Relaxed structures: LiHgB2C2

Hydrostatic pressure was applied to LiHgB2C2. The atoms and the lattice relaxed at each pressure.

LiHgB2C2 (P-3m1), unstable to distortion according to a learned potential, relaxed in PBE+D3(BJ) (GPAW):
{"group": "P-3m1", "cell": {"a": 2.754, "c": 9.345}, "sites": [["B", "2d", "1/3", "2/3", 0.1857], ["C", "2d", "1/3", "2/3", 0.8186], ["Hg", "1b", 0, 0, 0.5], ["Li", "1a", 0, 0, 0]]}

LiHgB2C2 (P-3m1), at 2 GPa, relaxed in PBE+D3(BJ) (GPAW):
{"group": "P-3m1", "cell": {"a": 2.747, "c": 9.181}, "sites": [["B", "2d", "1/3", "2/3", 0.1872], ["C", "2d", "1/3", "2/3", 0.8172], ["Hg", "1b", 0, 0, 0.5], ["Li", "1a", 0, 0, 0]]}

LiHgB2C2 (P-3m1), at 4 GPa, relaxed in PBE+D3(BJ) (GPAW):
{"group": "P-3m1", "cell": {"a": 2.74, "c": 9.042}, "sites": [["B", "2d", "1/3", "2/3", 0.1882], ["C", "2d", "1/3", "2/3", 0.8163], ["Hg", "1b", 0, 0, 0.5], ["Li", "1a", 0, 0, 0]]}

LiHgB2C2 (P-3m1), at 6 GPa, relaxed in PBE+D3(BJ) (GPAW):
{"group": "P-3m1", "cell": {"a": 2.734, "c": 8.913}, "sites": [["B", "2d", "1/3", "2/3", 0.1889], ["C", "2d", "1/3", "2/3", 0.8156], ["Hg", "1b", 0, 0, 0.5], ["Li", "1a", 0, 0, 0]]}

LiHgB2C2 (P-3m1), at 8 GPa, relaxed in PBE+D3(BJ) (GPAW):
{"group": "P-3m1", "cell": {"a": 2.729, "c": 8.796}, "sites": [["B", "2d", "1/3", "2/3", 0.1895], ["C", "2d", "1/3", "2/3", 0.8151], ["Hg", "1b", 0, 0, 0.5], ["Li", "1a", 0, 0, 0]]}
